Computed properties of Tl3SCl (C2/m)

The starting structure is a calculated one from the Alexandria database (agm005768413).

Our DFT code relaxed the cell in r2SCAN+rVV10, with our DFT code's soft PAW datasets, plane waves to 500 eV, Gaussian smearing of 0.02 eV. That geometry also served for the hybrid HSE06 (our DFT code) and the hybrid HISS+SOC (our DFT code). A copy was also relaxed with rVV10 (our DFT code).

Computing times, on virtual CPUs of a shared AMD EPYC server
Method | k-points | One run
r2SCAN+rVV10 (our DFT code) | 6×6×2 | 56 s on 1 CPU
rVV10 (our DFT code) | 6×6×2 | 38 s on 1 CPU
rMGGAC (VASP) | 6×6×2 | not given
r2SCAN (our DFT code) | 6×6×2 | 41 s on 1 CPU
HSE06 (our DFT code) | 4×4×1 | 54 s on 1 CPU
HISS+SOC (our DFT code) | 4×4×1 | 1.8 min on 4 CPUs
One run is the wall time to compute the 10-atom cell from scratch, at fixed geometry with those k-points, plus any analysis of its bands, orbitals and charges, which differs between methods.

The formation energy's elemental references include the S8 molecule. HISS is a doubly range-separated hybrid on PBE, with exact exchange only at middle range.

{"space_group": "C2/m (No. 12)", "abc_angstrom": [12.256, 4.058, 12.128], "angles": [90, 98.42, 90], "sites": [["S", "4i", 0.7459, 0, 0.1491], ["Cl", "4i", 0.3706, 0, 0.5799], ["Tl", "4i", 0.0944, 0, 0.2123], ["Tl", "4i", 0.1246, 0, 0.6095], ["Tl", "4i", 0.3817, 0, 0.0729]]}

At 0 K, r2SCAN+rVV10 finds no imaginary vibration at the zone centre.

Property | Method and value
Band gap (eV) | r2SCAN+rVV10 gives 0.36, HSE06 gives 0.59, rVV10 gives 0.31, HISS+SOC gives 0.55
Formation energy (eV/atom) | r2SCAN+rVV10 gives −0.701, rVV10 gives −0.664
Volume per atom (Å³) | r2SCAN+rVV10 gives 29.83, rVV10 gives 31.23
Bulk modulus (GPa) | rVV10 gives 23
Harmonic-mean electron mass (m_e) | r2SCAN+rVV10 gives 0.390, rVV10 gives 0.393
Harmonic-mean hole mass (m_e) | rVV10 gives 0.47
Shear modulus (GPa) | rVV10 gives 6
Debye temperature from elasticity (K) | rVV10 gives 99
Highest TO phonon at Γ (cm⁻¹) | r2SCAN+rVV10 gives 200, rVV10 gives 189

In r2SCAN+rVV10 the gap is indirect; the valence edge is mainly S p and Tl s; the conduction edge is mainly Tl p.